Relaxed structures: Sc2Se3

A uniaxial stress strained Sc2Se3 along [001]. Positive strain is tensile. The atoms and the rest of the lattice relaxed, so that the only stress is the imposed one.

Sc2Se3 (Fddd), relaxed in r2SCAN (VASP):
{"group": "Fddd", "origin": 2, "cell": {"a": 7.734, "b": 10.891, "c": 23.106}, "sites": [["Sc", "16g", 0.125, 0.125, 0.042], ["Sc", "16g", 0.125, 0.125, 0.3762], ["Se", "16e", 0.1204, 0.375, 0.375], ["Se", "32h", 0.1198, 0.3723, 0.2066]]}

Sc2Se3 (Fddd), relaxed in BEEF-vdW (VASP):
{"group": "Fddd", "origin": 2, "cell": {"a": 7.785, "b": 10.968, "c": 23.26}, "sites": [["Sc", "16g", 0.125, 0.125, 0.3744], ["Sc", "16g", 0.125, 0.125, 0.5424], ["Se", "16e", 0.1209, 0.375, 0.875], ["Se", "32h", 0.1202, 0.3723, 0.7066]]}

Sc2Se3 (Fddd), -1.5% uniaxial strain along [001], relaxed in r2SCAN (VASP):
{"group": "Fddd", "origin": 2, "cell": {"a": 7.776, "b": 10.907, "c": 22.76}, "sites": [["Sc", "16g", 0.125, 0.125, 0.3735], ["Sc", "16g", 0.125, 0.125, 0.542], ["Se", "16e", 0.121, 0.375, 0.875], ["Se", "32h", 0.1199, 0.3723, 0.7069]]}

Sc2Se3 (Fddd), -1.5% uniaxial strain along [001], relaxed in PBEsol (Quantum ESPRESSO):
{"group": "Fddd", "origin": 2, "cell": {"a": 7.652, "b": 10.729, "c": 22.398}, "sites": [["Sc", "16g", 0.125, 0.125, 0.3742], ["Sc", "16g", 0.125, 0.125, 0.5421], ["Se", "16e", 0.1244, 0.375, 0.375], ["Se", "32h", 0.1228, 0.3745, 0.7079]]}

Sc2Se3 (Fddd), -1.5% uniaxial strain along [001], relaxed in BEEF-vdW (VASP):
{"group": "Fddd", "origin": 2, "cell": {"a": 7.824, "b": 10.984, "c": 22.911}, "sites": [["Sc", "16g", 0.125, 0.125, 0.3742], ["Sc", "16g", 0.125, 0.125, 0.5424], ["Se", "16e", 0.1215, 0.375, 0.875], ["Se", "32h", 0.1204, 0.3723, 0.707]]}

Sc2Se3 (Fddd), +1.5% uniaxial strain along [001], relaxed in r2SCAN (VASP):
{"group": "Fddd", "origin": 2, "cell": {"a": 7.696, "b": 10.873, "c": 23.454}, "sites": [["Sc", "16g", 0.125, 0.125, 0.042], ["Sc", "16g", 0.125, 0.125, 0.376], ["Se", "16e", 0.1198, 0.375, 0.375], ["Se", "32h", 0.1196, 0.3723, 0.2062]]}

Sc2Se3 (Fddd), +1.5% uniaxial strain along [001], relaxed in PBEsol (Quantum ESPRESSO):
{"group": "Fddd", "origin": 2, "cell": {"a": 7.567, "b": 10.699, "c": 23.08}, "sites": [["Sc", "16g", 0.125, 0.125, 0.042], ["Sc", "16g", 0.125, 0.125, 0.3755], ["Se", "16e", 0.1241, 0.375, 0.375], ["Se", "32h", 0.1223, 0.3745, 0.2071]]}

Sc2Se3 (Fddd), +1.5% uniaxial strain along [001], relaxed in BEEF-vdW (VASP):
{"group": "Fddd", "origin": 2, "cell": {"a": 7.749, "b": 10.951, "c": 23.609}, "sites": [["Sc", "16g", 0.125, 0.125, 0.3745], ["Sc", "16g", 0.125, 0.125, 0.5425], ["Se", "16e", 0.1202, 0.375, 0.875], ["Se", "32h", 0.12, 0.3722, 0.7062]]}

Sc2Se3 (Fddd), +3% uniaxial strain along [001], relaxed in r2SCAN (VASP):
{"group": "Fddd", "origin": 2, "cell": {"a": 7.66, "b": 10.854, "c": 23.8}, "sites": [["Sc", "16g", 0.125, 0.125, 0.0421], ["Sc", "16g", 0.125, 0.125, 0.3759], ["Se", "16e", 0.1191, 0.375, 0.375], ["Se", "32h", 0.1193, 0.3723, 0.2058]]}

Sc2Se3 (Fddd), +3% uniaxial strain along [001], relaxed in PBEsol (Quantum ESPRESSO):
{"group": "Fddd", "origin": 2, "cell": {"a": 7.529, "b": 10.682, "c": 23.422}, "sites": [["Sc", "16g", 0.125, 0.125, 0.042], ["Sc", "16g", 0.125, 0.125, 0.3755], ["Se", "16e", 0.1233, 0.375, 0.375], ["Se", "32h", 0.1219, 0.3745, 0.2067]]}

Sc2Se3 (Fddd), +3% uniaxial strain along [001], relaxed in BEEF-vdW (VASP):
{"group": "Fddd", "origin": 2, "cell": {"a": 7.715, "b": 10.933, "c": 23.958}, "sites": [["Sc", "16g", 0.125, 0.125, 0.3747], ["Sc", "16g", 0.125, 0.125, 0.5427], ["Se", "16e", 0.1195, 0.375, 0.875], ["Se", "32h", 0.1197, 0.3722, 0.7058]]}

Sc2Se3 (Fddd), +3% uniaxial strain along [001], other dimensions held, relaxed in r2SCAN (VASP):
{"group": "Fddd", "origin": 2, "cell": {"a": 7.735, "b": 10.89, "c": 23.8}, "sites": [["Sc", "16g", 0.125, 0.125, 0.3739], ["Sc", "16g", 0.125, 0.125, 0.5421], ["Se", "16e", 0.1172, 0.375, 0.875], ["Se", "32h", 0.1181, 0.3719, 0.7055]]}

Sc2Se3 (Fddd), +3% uniaxial strain along [001], other dimensions held, relaxed in PBEsol (Quantum ESPRESSO):
{"group": "Fddd", "origin": 2, "cell": {"a": 7.608, "b": 10.715, "c": 23.422}, "sites": [["Sc", "16g", 0.125, 0.125, 0.3742], ["Sc", "16g", 0.125, 0.125, 0.5419], ["Se", "16e", 0.1211, 0.375, 0.875], ["Se", "32h", 0.1205, 0.3741, 0.7064]]}

Sc2Se3 (Fddd), +3% uniaxial strain along [001], other dimensions held, relaxed in BEEF-vdW (VASP):
{"group": "Fddd", "origin": 2, "cell": {"a": 7.785, "b": 10.968, "c": 23.958}, "sites": [["Sc", "16g", 0.125, 0.125, 0.0426], ["Sc", "16g", 0.125, 0.125, 0.3754], ["Se", "16e", 0.1178, 0.375, 0.375], ["Se", "32h", 0.1185, 0.3718, 0.2055]]}
